Crystal record: TiV2CrN4 (Cmmm)

This crystal was modelled from TiV2CrN4 (P2/m; itself made from TiN by substitution) by rearranging the V and Cr atoms into a pattern of space group Cmmm.

GPAW relaxed the cell in PBEsol, with GPAW's PBE PAW data sets, plane waves to 850 eV, Gaussian smearing of 0.1 eV. That geometry also served for MS-B86bl (VASP). A copy was also relaxed with the machine-learned potential PET-OMat-S and r2SCAN (VASP).

Computing times, on virtual CPUs of a shared Intel Xeon server
Method | k-points | One run
PBEsol (GPAW) | 8×8×12 | 9.7 min on 8 CPUs
r2SCAN (VASP) | 8×8×12 | not given
MS-B86bl (VASP) | 8×8×12 | not given
HSE06 (VASP) | 6×6×10 | not given
RPA@PBEsol (VASP) | n/a | not given
PET-OMat-S | n/a | under 1 s on 1 CPU
PBEsol+DMFT (w2dynamics) | 14×8×8 | not given
One run is the wall time to compute the 8-atom cell from scratch, at fixed geometry with those k-points, plus any analysis of its bands, orbitals and charges, which differs between methods. HSE06 (VASP) takes its exact exchange from every second k-point along each axis. The RPA's time for a cell covers about twenty starts of its program, on the primitive cell and several k-meshes, which count as one run. DMFT's k-points and times are for primitive cells, which can have fewer atoms, and one run covers its bands and all the iterations of its loop.

A machine-learned potential finds that this structure, once disturbed, distorts and gains at least 16 meV per atom. MS-B86bl is a meta-GGA “made simple”, meant for molecules on metals. The density of states is a broadened average over interpolated bands, and can be 20% or more from the value at the Fermi level itself. The spins were started parallel, and another order may lie lower.

Property | Method and value
Formation energy (eV/atom) | PET-OMat-S gives −1.059
Spin moment per atom (μB) | r2SCAN gives 0.71, MS-B86bl gives 0.58
Volume per atom (Å³) | PET-OMat-S gives 8.94
Bulk modulus (GPa) | PET-OMat-S gives 263
Density of states at E_F (states/eV per atom) | r2SCAN gives 0.61, MS-B86bl gives 0.66

Dynamical mean-field theory (PBEsol+DMFT in w2dynamics; U = 5.7 eV and J = 0.7 eV on Cr d; U = 4.6 eV and J = 0.57 eV on Ti d; U = 5.8 eV and J = 0.64 eV on V d; a static U of 6 eV on N p) describes the paramagnet at 600 K. Such results depend on U and J, and some true Mott insulators stay metals. The paramagnet is a bad metal, in which d electrons of Cr scatter too strongly to form quasiparticles, so it has no mass enhancement. It has unscreened d moments of up to 1.9 μB.

At 0 K, PET-OMat-S finds it unstable, with imaginary vibration at the zone centre (down to 80i cm⁻¹). The RPA's numerical error is about 5 meV per atom in a crystal with a clear gap and 15 in one without (40 in a magnetic metal), or at times three times that, so it doesn't resolve smaller differences. Its formation energies count from magnetic elements whose own energies can be 0.1 to 0.2 eV per atom off. In RPA@PBEsol (VASP), at the PBEsol geometry and so with some strain energy, this crystal's formation energy from the elements is −1.022 eV/atom.

The crystal is orthorhombic (Cmmm). Its primitive cell in extended XYZ format, in Å:
8
Lattice="5.0332 0 -0.049 -1.6838 0 4.7435 0 -2.9264 0" pbc="T T T"
N -0.017 0 3.512
N 0.828 -1.463 1.18
N 2.537 -1.463 3.503
N 3.382 0 1.172
Ti 0.841 -1.463 4.713
V -1.676 0 4.738
V 1.683 0 2.342
Cr -0.834 -1.463 2.366